Relaxed structures: Ge2SiN4

One point defect at a time was put into Ge2SiN4: Si vacancy; Ge vacancy (site 1 of 2). The perfect cell has 28 atoms. Its lattice was held, and the atoms relaxed.

A neutral Si vacancy in Ge2SiN4 (P21/m), 28-atom cell, spin-polarized, relaxed in LDA (VASP):
27
Lattice="0 -6.0103 0 7.834 0 0 -3.8808 3.0051 6.8412" pbc="T T T"
N 2.447 -0.751 0.12
N 2.355 -3.756 0.236
Ge 2.443 -5.283 1.216
Ge 2.443 -2.23 1.216
Ge 5.64 -5.237 1.612
Ge 5.64 -2.276 1.612
N 6.519 -3.756 2.128
N 6.5 -0.751 2.094
N 3.93 -2.228 2.295
N 3.93 0.726 2.295
N 1.172 -2.076 2.49
N 1.172 0.574 2.49
Si 0.185 -0.751 2.875
Si 3.677 -2.251 4.003
Si 3.677 0.748 4.003
N 0.049 -3.756 4.413
N 2.955 -3.756 4.496
N 2.947 -0.751 4.541
N -0.028 -0.751 4.588
N -2.574 -2.251 4.708
N -2.574 0.748 4.708
Ge -1.634 -3.756 5.112
Ge -1.721 -0.751 5.264
Ge 1.469 -0.751 5.642
Ge 1.467 2.254 5.566
N 1.495 -2.269 6.626
N 1.495 0.766 6.626
